Relaxed structures: HfSnO4

Films of HfSnO4 with (010) faces were cut to different thicknesses. Each has the bulk's composition, and bare surfaces. Indices refer to the conventional cell of the ordered crystal (Pnc2). The in-plane lattice was held at the bulk's, and all atoms relaxed.

The (010) surface of HfSnO4 (Pnc2), 4.9 Å film, relaxed in r2SCAN (VASP):
12
Lattice="5.2177 0 0 0 5.7092 0 0 0 17.6964" pbc="T T F"
O 3.214 3.687 6.622
O 0.542 4.728 6.558
Hf 1.604 3.489 7.617
Sn 4.215 5.038 7.722
O 5.088 0.946 8.585
O 2.42 4.95 8.759
O 2.42 2.095 8.937
O 5.088 3.8 9.112
Sn 4.215 2.183 9.975
Hf 1.604 0.634 10.079
O 3.214 0.832 11.075
O 0.542 1.873 11.138

The (010) surface of HfSnO4 (Pnc2), 4.9 Å film, relaxed in PBE (GPAW):
12
Lattice="5.2746 0 0 0 5.7741 0 0 0 17.6964" pbc="T T F"
O 0.546 4.805 6.542
O 3.231 3.8 6.553
Hf 1.629 3.549 7.611
Sn 4.26 5.078 7.714
O 5.138 0.9 8.628
O 2.465 4.964 8.82
O 2.465 2.077 8.876
O 5.138 3.788 9.069
Sn 4.26 2.191 9.982
Hf 1.629 0.662 10.085
O 3.231 0.913 11.144
O 0.546 1.918 11.154

The (010) surface of HfSnO4 (Pnc2), 7.3 Å film, relaxed in r2SCAN (VASP):
18
Lattice="5.2177 0 0 0 5.7092 0 0 0 20.14" pbc="T T F"
O 3.279 3.756 6.557
O 0.678 4.883 6.618
Hf 1.694 3.507 7.615
Sn 4.284 5.036 7.712
O 2.5 4.952 8.789
O 5.05 0.797 8.907
O 2.443 2.038 8.933
O 5.142 3.582 8.852
Hf 1.543 0.521 10.07
Sn 4.152 2.324 10.07
O 3.253 0.797 11.233
O 0.642 2.038 11.207
O 3.161 3.582 11.289
O 0.585 4.952 11.351
Sn 4.019 5.036 12.428
Hf 1.392 3.507 12.525
O 2.407 4.883 13.522
O 5.024 3.757 13.583

The (010) surface of HfSnO4 (Pnc2), 7.3 Å film, relaxed in PBE (GPAW):
18
Lattice="5.2746 0 0 0 5.7741 0 0 0 20.14" pbc="T T F"
O 3.309 3.824 6.502
O 0.674 4.937 6.578
Hf 1.716 3.556 7.595
Sn 4.334 5.079 7.688
O 5.191 3.606 8.829
O 2.533 5.011 8.779
O 5.104 0.799 8.891
O 2.476 2.065 8.924
Hf 1.56 0.536 10.07
Sn 4.197 2.34 10.07
O 3.29 0.799 11.249
O 0.643 2.065 11.216
O 3.203 3.606 11.311
O 0.586 5.011 11.362
Hf 1.403 3.556 12.545
Sn 4.059 5.079 12.452
O 5.085 3.824 13.638
O 2.445 4.937 13.562

The (010) surface of HfSnO4 (Pnc2), 9.8 Å film, relaxed in r2SCAN (VASP):
24
Lattice="5.2177 0 0 0 5.7092 0 0 0 22.584" pbc="T T F"
O 3.241 3.755 6.579
O 0.639 4.874 6.626
Hf 1.65 3.493 7.623
Sn 4.246 5.05 7.72
O 2.462 4.939 8.797
O 5.014 0.814 8.909
O 5.104 3.615 8.878
O 2.397 2.047 8.959
Hf 1.491 0.461 10.092
Sn 4.098 2.35 10.073
O 3.21 0.801 11.193
O 0.613 2.058 11.163
O 3.21 3.656 11.391
O 0.613 4.913 11.421
Hf 1.491 3.315 12.492
Sn 4.098 5.205 12.511
O 2.397 4.902 13.625
O 5.104 0.76 13.706
O 5.014 3.668 13.675
O 2.462 2.084 13.787
Sn 4.246 2.196 14.864
Hf 1.65 0.638 14.961
O 3.241 0.9 16.005
O 0.639 2.019 15.958

The (010) surface of HfSnO4 (Pnc2), 9.8 Å film, relaxed in PBE (GPAW):
24
Lattice="5.2746 0 0 0 5.7741 0 0 0 22.584" pbc="T T F"
O 3.272 3.822 6.507
O 0.635 4.925 6.569
Hf 1.674 3.54 7.587
Sn 4.297 5.094 7.68
O 5.154 3.639 8.841
O 2.493 5 8.768
O 5.069 0.814 8.88
O 2.43 2.072 8.937
Hf 1.508 0.472 10.08
Sn 4.143 2.37 10.059
O 3.249 0.811 11.196
O 0.616 2.085 11.155
O 3.249 3.698 11.388
O 0.616 4.972 11.429
Hf 1.508 3.36 12.504
Sn 4.143 5.257 12.525
O 2.43 4.959 13.647
O 5.154 0.752 13.743
O 5.069 3.701 13.704
O 2.493 2.113 13.816
Sn 4.297 2.207 14.904
Hf 1.674 0.653 14.997
O 0.635 2.038 16.015
O 3.272 0.935 16.077
